Relaxed structures: MoReSe4

Sheets with different numbers of (100) layers were taken from layered MoReSe4, stacked as in the bulk. Indices refer to the conventional cell of the ordered crystal (Cm). Each sheet stands free in vacuum, and its atoms and in-plane lattice relaxed.

A sheet of MoReSe4 (Cm), 2 layers, relaxed in PBE+D3(BJ) (GPAW):
12
Lattice="5.6861 0 0 0 3.2206 0 0 0 22.9323" pbc="T T F"
Se 3.779 0 6.472
Se 0.954 1.61 6.667
Re 5.517 0 8.258
Mo 2.984 1.61 8.258
Se 0.951 1.61 9.863
Se 3.778 0 10.044
Se 2.801 1.61 12.891
Se 5.674 0 13.063
Mo 2.01 0 14.675
Re 4.551 1.61 14.663
Se 5.666 0 16.264
Se 2.811 1.61 16.456
